Relaxed structures: Sn2GeSiO8

In Sn2GeSiO8, a fraction x of the Si atoms was replaced by Hf. Every composition used one cell of 24 atoms with 2 of these sites, and the atoms and the lattice relaxed.

Sn2GeHfO8 (Pmmm), relaxed in r2SCAN (VASP):
{"group": "Pmmm", "cell": {"a": 3.133, "b": 6.614, "c": 6.691}, "sites": [["Ge", "1a", 0, 0, 0], ["Hf", "1d", 0.5, 0, 0.5], ["O", "2m", 0, 0.2925, 0], ["O", "2n", 0, 0.1957, 0.5], ["O", "2s", 0.5, 0, 0.183], ["O", "2t", 0.5, 0.5, 0.3036], ["Sn", "1f", 0.5, 0.5, 0], ["Sn", "1g", 0, 0.5, 0.5]]}

Sn2GeHfO8 (Pmmm), relaxed in PBE (VASP):
{"group": "Pmmm", "cell": {"a": 3.165, "b": 6.698, "c": 6.775}, "sites": [["Ge", "1a", 0, 0, 0], ["Hf", "1d", 0.5, 0, 0.5], ["O", "2m", 0, 0.2936, 0], ["O", "2n", 0, 0.1945, 0.5], ["O", "2s", 0.5, 0, 0.1836], ["O", "2t", 0.5, 0.5, 0.3042], ["Sn", "1f", 0.5, 0.5, 0], ["Sn", "1g", 0, 0.5, 0.5]]}
